Relaxed structures: SmOF

In SmOF, every O atom was replaced by S or Se. Each began in the structure of SmOF, and the atoms and the lattice relaxed within its symmetry.

SmOF (R-3m), spin-polarized, relaxed in PBEsol (VASP):
{"group": "R-3m", "cell": {"a": 3.874, "c": 19.24}, "sites": [["F", "6c", 0, 0, 0.3715], ["O", "6c", 0, 0, 0.1233], ["Sm", "6c", 0, 0, 0.2417]]}

SmSF (R-3m), spin-polarized, unstable to distortion according to a learned potential, relaxed in PBEsol (VASP):
{"group": "R-3m", "cell": {"a": 4.474, "c": 20.581}, "sites": [["F", "6c", 0, 0, 0.3662], ["S", "6c", 0, 0, 0.1184], ["Sm", "6c", 0, 0, 0.255]]}
